Computed properties of YMnC (P4/nmm)

YMnC was derived from YMnSi (P4/nmm) by replacing Si by C.

PBEsol: plane-wave DFT (our DFT code), gave the structure
PET-OMat-S: machine-learned potential, relaxed for itself
r2SCAN: meta-GGA DFT (VASP), at the PBEsol geometry

Computing times, on virtual CPUs of a shared Intel Xeon (Granite Rapids) server
Method | k-points | One run
PBEsol (our DFT code) | 10×10×6 | 38 s on 1 CPU
r2SCAN (VASP) | 10×10×6 | not given
PET-OMat-S | n/a | under 1 s on 1 CPU
One run is the wall time to compute the 6-atom cell from scratch, at fixed geometry with those k-points, plus any analysis of its bands, orbitals and charges, which differs between methods.

The cell's proportions changed by 33% as it relaxed. The density of states is a broadened average over interpolated bands, and can be 20% or more from the value at the Fermi level itself. The properties listed below are for a state with no moment on Mn. The formation energy's elemental references include diamond-cubic C and antiferromagnetic fcc Mn.

The crystal is tetragonal (P4/nmm). Its primitive cell in fractional coordinates:
a, b, c = 3.29, 3.29, 8.019 Å; α, β, γ = 90°, 90°, 90°
C 0 0.5 0.8561
C 0.5 0 0.1439
Mn 0 0 0
Mn 0.5 0.5 0
Y 0.5 0 0.6979
Y 0 0.5 0.3021

At 0 K, PBEsol finds no imaginary vibration at the zone centre.

Property | PBEsol | PET-OMat-S | r2SCAN
Formation energy (eV/atom) | −0.317 | −0.291 | n/a
Volume per atom (Å³) | 14.47 | 15.01 | n/a
Bulk modulus (GPa) | 110 | 103 | n/a
Density of states at E_F (states/eV per atom) | 0.91 | n/a | 0.73
Shear modulus (GPa) | 51 | 54 | n/a
Debye temperature from elasticity (K) | 401 | 414 | n/a
Highest phonon at Γ (cm⁻¹) | 564 | 527 | n/a

It has no band gap in PBEsol, and the states at the Fermi level are mainly Mn d and Y d.